Relaxed structures: La6Sn2NO

In La6Sn2NO, one Sn atom in 8 was replaced by Al, Ga or Bi. All runs used one cell of 40 atoms, in which the atoms and the lattice relaxed.

La6Sn2NO (Fm-3m), relaxed in PBEsol:
{"group": "Fm-3m", "cell": {"a": 10.026}, "sites": [["La", "24e", 0, 0, 0.2515], ["N", "4b", 0, 0, 0.5], ["O", "4a", 0, 0, 0], ["Sn", "8c", 0.25, 0.25, 0.25]]}

La6Sn2NO (Fm-3m), relaxed in r2SCAN+SOC:
{"group": "Fm-3m", "cell": {"a": 10.163}, "sites": [["La", "24e", 0, 0, 0.2518], ["N", "4b", 0, 0, 0.5], ["O", "4a", 0, 0, 0], ["Sn", "8c", 0.25, 0.25, 0.25]]}

La6Sn2NO (Fm-3m), relaxed in HSE06:
{"group": "Fm-3m", "cell": {"a": 10.139}, "sites": [["La", "24e", 0, 0, 0.252], ["N", "4b", 0, 0, 0.5], ["O", "4a", 0, 0, 0], ["Sn", "8c", 0.25, 0.25, 0.25]]}

Al substituting for Sn in La6Sn2NO (Fm-3m), 1 in 8, relaxed in r2SCAN:
{"group": "P-43m", "cell": {"a": 10.16}, "sites": [["Al", "1a", 0, 0, 0], ["La", "12i", 0.0017, 0.2481, 0.7519], ["La", "12i", 0.2493, 0.2493, 0.5019], ["N", "4e", 0.25, 0.25, 0.75], ["O", "4e", 0.2502, 0.2502, 0.2502], ["Sn", "1b", 0.5, 0.5, 0.5], ["Sn", "3c", 0, 0.5, 0.5], ["Sn", "3d", 0, 0, 0.5]]}

Al substituting for Sn in La6Sn2NO (Fm-3m), 1 in 8, relaxed in PBEsol:
{"group": "P-43m", "cell": {"a": 10.02}, "sites": [["Al", "1a", 0, 0, 0], ["La", "12i", 0.0015, 0.2488, 0.7512], ["La", "12i", 0.2495, 0.2495, 0.5015], ["N", "4e", 0.25, 0.25, 0.75], ["O", "4e", 0.25, 0.25, 0.25], ["Sn", "1b", 0.5, 0.5, 0.5], ["Sn", "3c", 0, 0.5, 0.5], ["Sn", "3d", 0, 0, 0.5]]}

Al substituting for Sn in La6Sn2NO (Fm-3m), 1 in 8, relaxed in HSE06:
{"group": "P-43m", "cell": {"a": 10.136}, "sites": [["Al", "1a", 0, 0, 0], ["La", "12i", 0.0019, 0.2484, 0.7516], ["La", "12i", 0.2494, 0.2494, 0.5021], ["N", "4e", 0.25, 0.25, 0.75], ["O", "4e", 0.2501, 0.2501, 0.2501], ["Sn", "1b", 0.5, 0.5, 0.5], ["Sn", "3c", 0, 0.5, 0.5], ["Sn", "3d", 0, 0, 0.5]]}

Ga substituting for Sn in La6Sn2NO (Fm-3m), 1 in 8, relaxed in r2SCAN:
{"group": "P-43m", "cell": {"a": 10.153}, "sites": [["Ga", "1a", 0, 0, 0], ["La", "12i", 0.0017, 0.2476, 0.7524], ["La", "12i", 0.2492, 0.2492, 0.5019], ["N", "4e", 0.2498, 0.2498, 0.7502], ["O", "4e", 0.2501, 0.2501, 0.2501], ["Sn", "1b", 0.5, 0.5, 0.5], ["Sn", "3c", 0, 0.5, 0.5], ["Sn", "3d", 0, 0, 0.5]]}

Ga substituting for Sn in La6Sn2NO (Fm-3m), 1 in 8, relaxed in PBEsol:
{"group": "P-43m", "cell": {"a": 10.013}, "sites": [["Ga", "1a", 0, 0, 0], ["La", "12i", 0.0015, 0.2481, 0.7519], ["La", "12i", 0.2494, 0.2494, 0.5016], ["N", "4e", 0.2498, 0.2498, 0.7502], ["O", "4e", 0.2499, 0.2499, 0.2499], ["Sn", "1b", 0.5, 0.5, 0.5], ["Sn", "3c", 0, 0.5, 0.5], ["Sn", "3d", 0, 0, 0.5]]}

Ga substituting for Sn in La6Sn2NO (Fm-3m), 1 in 8, relaxed in HSE06:
{"group": "P-43m", "cell": {"a": 10.129}, "sites": [["Ga", "1a", 0, 0, 0], ["La", "12i", 0.0019, 0.2479, 0.7521], ["La", "12i", 0.2493, 0.2493, 0.5021], ["N", "4e", 0.2498, 0.2498, 0.7502], ["O", "4e", 0.2501, 0.2501, 0.2501], ["Sn", "1b", 0.5, 0.5, 0.5], ["Sn", "3c", 0, 0.5, 0.5], ["Sn", "3d", 0, 0, 0.5]]}

Bi substituting for Sn in La6Sn2NO (Fm-3m), 1 in 8, relaxed in r2SCAN:
{"group": "P-43m", "cell": {"a": 10.168}, "sites": [["Bi", "1a", 0, 0, 0], ["La", "12i", 0.0019, 0.2521, 0.7479], ["La", "12i", 0.2504, 0.2504, 0.5017], ["N", "4e", 0.25, 0.25, 0.75], ["O", "4e", 0.2498, 0.2498, 0.2498], ["Sn", "1b", 0.5, 0.5, 0.5], ["Sn", "3c", 0, 0.5, 0.5], ["Sn", "3d", 0, 0, 0.5]]}

Bi substituting for Sn in La6Sn2NO (Fm-3m), 1 in 8, relaxed in PBEsol:
{"group": "P-43m", "cell": {"a": 10.03}, "sites": [["Bi", "1a", 0, 0, 0], ["La", "12i", 0.0015, 0.2519, 0.7481], ["La", "12i", 0.2503, 0.2503, 0.5015], ["N", "4e", 0.25, 0.25, 0.75], ["O", "4e", 0.25, 0.25, 0.25], ["Sn", "1b", 0.5, 0.5, 0.5], ["Sn", "3c", 0, 0.5, 0.5], ["Sn", "3d", 0, 0, 0.5]]}

Bi substituting for Sn in La6Sn2NO (Fm-3m), 1 in 8, relaxed in r2SCAN+SOC:
{"group": "P-43m", "cell": {"a": 10.165}, "sites": [["Bi", "1a", 0, 0, 0], ["La", "12i", 0.0018, 0.2522, 0.7478], ["La", "12i", 0.2505, 0.2505, 0.5017], ["N", "4e", 0.2499, 0.2499, 0.7501], ["O", "4e", 0.2498, 0.2498, 0.2498], ["Sn", "1b", 0.5, 0.5, 0.5], ["Sn", "3c", 0, 0.5, 0.5], ["Sn", "3d", 0, 0, 0.5]]}

Bi substituting for Sn in La6Sn2NO (Fm-3m), 1 in 8, relaxed in HSE06:
{"group": "P-43m", "cell": {"a": 10.142}, "sites": [["Bi", "1a", 0, 0, 0], ["La", "12i", 0.0022, 0.2521, 0.7479], ["La", "12i", 0.2506, 0.2506, 0.5019], ["N", "4e", 0.25, 0.25, 0.75], ["O", "4e", 0.2496, 0.2496, 0.2496], ["Sn", "1b", 0.5, 0.5, 0.5], ["Sn", "3c", 0, 0.5, 0.5], ["Sn", "3d", 0, 0, 0.5]]}
